Relaxed structures: In3Ga5P5As3

One point defect at a time was put into In3Ga5P5As3: P vacancy (site 1 of 5); As-on-In antisite (next to 4 P). The perfect cell has 32 atoms. Its lattice was held, and the atoms relaxed.

A neutral P vacancy (site 1 of 5) in In3Ga5P5As3 (Pmm2), 32-atom cell, spin-polarized, relaxed in r2SCAN:
31
Lattice="-4.023 -4.0157 0 4.023 -4.0157 0 0 4.0157 22.9292" pbc="T T T"
Ga 0.005 -4.016 0.014
Ga 4.018 -4.016 0.014
P 0 -6.024 1.368
P 0 -2.008 1.368
Ga 2.012 -2.104 2.685
Ga -2.012 -1.911 2.685
P 2.012 -4.016 4.011
In -0.384 -4.016 5.187
In 0.384 0 5.187
As 0 -6.024 6.85
As 0 -2.008 6.85
In 2.012 -2.087 8.507
In -2.012 -1.929 8.507
As -2.012 -4.016 10.131
As 2.012 -4.016 10.244
Ga -0.031 -4.016 11.606
Ga 0.031 0 11.606
P 0 -2.008 12.939
P 0 2.008 12.939
In -2.012 -1.999 14.504
In 2.012 -2.017 14.504
P -2.012 0 16.089
P 2.012 0 16.076
Ga -0.003 -4.016 17.4
Ga 0.003 0 17.4
As 0 -2.008 18.841
As 0 2.008 18.841
Ga -2.012 -2.006 20.267
Ga 2.012 -2.01 20.267
P -2.012 0 21.61
P 2.012 0 21.614

A neutral P vacancy (site 1 of 5) in In3Ga5P5As3 (Pmm2), 32-atom cell, spin-polarized, relaxed in PBEsol:
31
Lattice="-4.0124 -4.0064 0 4.0124 -4.0064 0 0 4.0064 22.8286" pbc="T T T"
Ga 0.013 -4.006 0.048
Ga 3.999 -4.006 0.048
P 0 -6.01 1.397
P 0 -2.003 1.397
Ga 2.006 -2.075 2.716
Ga -2.006 -1.931 2.716
P 2.006 -4.006 4.016
In -0.405 -4.006 5.114
In 0.405 0 5.114
As 0 -6.01 6.779
As 0 -2.003 6.779
In 2.006 -2.093 8.437
In -2.006 -1.914 8.437
As -2.006 -4.006 10.05
As 2.006 -4.006 10.184
Ga -0.038 -4.006 11.54
Ga 0.038 0 11.54
P 0 -2.003 12.872
P 0 2.003 12.872
In -2.006 -1.992 14.434
In 2.006 -2.015 14.434
P -2.006 0 16.016
P 2.006 0 15.998
Ga -0.005 -4.006 17.325
Ga 0.005 0 17.325
As 0 -2.003 18.769
As 0 2.003 18.769
Ga -2.006 -1.998 20.2
Ga 2.006 -2.008 20.2
P -2.006 0 21.55
P 2.006 0 21.54

A neutral P vacancy (site 1 of 5) in In3Ga5P5As3 (Pmm2), 32-atom cell, spin-polarized, relaxed in r2SCAN+D3(BJ):
31
Lattice="-4.0041 -3.9979 0 4.0041 -3.9979 0 0 3.9979 22.8152" pbc="T T T"
Ga 0.01 -3.998 0.031
Ga 3.994 -3.998 0.031
P 0 -5.997 1.379
P 0 -1.999 1.379
Ga 2.002 -2.075 2.696
Ga -2.002 -1.923 2.696
P 2.002 -3.998 3.995
In -0.396 -3.998 5.131
In 0.396 0 5.131
As 0 -5.997 6.792
As 0 -1.999 6.792
In 2.002 -2.084 8.446
In -2.002 -1.914 8.446
As -2.002 -3.998 10.061
As 2.002 -3.998 10.186
Ga -0.034 -3.998 11.539
Ga 0.034 0 11.539
P 0 -1.999 12.867
P 0 1.999 12.867
In -2.002 -1.989 14.43
In 2.002 -2.009 14.43
P -2.002 0 16.013
P 2.002 0 15.997
Ga -0.004 -3.998 17.319
Ga 0.004 0 17.319
As 0 -1.999 18.755
As 0 1.999 18.755
Ga -2.002 -1.996 20.178
Ga 2.002 -2.002 20.178
P -2.002 0 21.52
P 2.002 0 21.516

A neutral As-on-In antisite (next to 4 P) in In3Ga5P5As3 (Pmm2), 32-atom cell, relaxed in r2SCAN:
32
Lattice="-4.023 -4.0157 0 4.023 -4.0157 0 0 4.0157 22.9292" pbc="T T T"
P 0 -6.024 1.214
P 0 -2.008 1.214
Ga -2.012 -2.008 2.524
Ga 2.012 -2.008 2.525
P -2.012 -4.015 3.825
P 2.012 -4.016 3.825
In 0 -4.016 5.369
In 0 0 5.369
As -0.004 -6.024 7.003
As 0.004 -2.008 7.003
In -2.012 -2.008 8.624
In 2.012 -2.008 8.635
As -2.012 -4.01 10.279
As 2.012 -4.022 10.279
Ga 0 -4.016 11.676
Ga 0 0 11.676
P 0.005 -2.008 12.979
P -0.005 2.008 12.979
In -2.012 -2.008 14.532
As 2.012 -2.008 14.54
P -2.012 0.001 16.098
P 2.012 -0.001 16.098
Ga 0 -4.016 17.394
Ga 0 0 17.394
As -0.001 -2.008 18.804
As 0.001 2.008 18.804
Ga -2.012 -2.008 20.21
Ga 2.012 -2.008 20.213
P -2.012 0 21.522
P 2.012 0 21.522
Ga 0 -4.016 22.833
Ga 0 0 22.833

A neutral As-on-In antisite (next to 4 P) in In3Ga5P5As3 (Pmm2), 32-atom cell, relaxed in PBEsol:
32
Lattice="-4.0124 -4.0064 0 4.0124 -4.0064 0 0 4.0064 22.8286" pbc="T T T"
P 0 -6.01 1.209
P 0 -2.003 1.209
Ga -2.006 -2.003 2.513
Ga 2.006 -2.003 2.515
P -2.006 -4.006 3.809
P 2.006 -4.007 3.809
In 0 -4.006 5.343
In 0 0 5.343
As -0.005 -6.01 6.973
As 0.005 -2.003 6.973
In -2.006 -2.003 8.586
In 2.006 -2.003 8.601
As -2.006 -3.998 10.238
As 2.006 -4.015 10.238
Ga 0 -4.006 11.633
Ga 0 0 11.633
P 0.011 -2.003 12.933
P -0.011 2.003 12.933
In -2.006 -2.003 14.469
As 2.006 -2.003 14.475
P -2.006 0.007 16.016
P 2.006 -0.007 16.016
Ga 0 -4.006 17.309
Ga 0 0 17.309
As -0.003 -2.003 18.716
As 0.003 2.003 18.716
Ga -2.006 -2.003 20.123
Ga 2.006 -2.003 20.124
P -2.006 0.001 21.427
P 2.006 -0.001 21.427
Ga 0 -4.006 22.734
Ga 0 0 22.734

A neutral As-on-In antisite (next to 4 P) in In3Ga5P5As3 (Pmm2), 32-atom cell, relaxed in r2SCAN+D3(BJ):
32
Lattice="-4.0041 -3.9979 0 4.0041 -3.9979 0 0 3.9979 22.8152" pbc="T T T"
P 0 -5.997 1.205
P 0 -1.999 1.205
Ga -2.002 -1.999 2.508
Ga 2.002 -1.999 2.508
P -2.002 -3.998 3.801
P 2.002 -3.998 3.801
In 0 -3.998 5.34
In 0 0 5.34
As -0.002 -5.997 6.967
As 0.002 -1.999 6.967
In -2.002 -1.999 8.586
In 2.002 -1.999 8.591
As -2.002 -3.994 10.232
As 2.002 -4.002 10.232
Ga 0 -3.998 11.622
Ga 0 0 11.622
P 0.005 -1.999 12.918
P -0.005 1.999 12.918
In -2.002 -1.999 14.463
As 2.002 -1.999 14.469
P -2.002 0.002 16.019
P 2.002 -0.002 16.019
Ga 0 -3.998 17.308
Ga 0 0 17.308
As -0.001 -1.999 18.71
As 0.001 1.999 18.71
Ga -2.002 -1.999 20.11
Ga 2.002 -1.999 20.113
P -2.002 0 21.414
P 2.002 0 21.414
Ga 0 -3.998 22.718
Ga 0 0 22.718
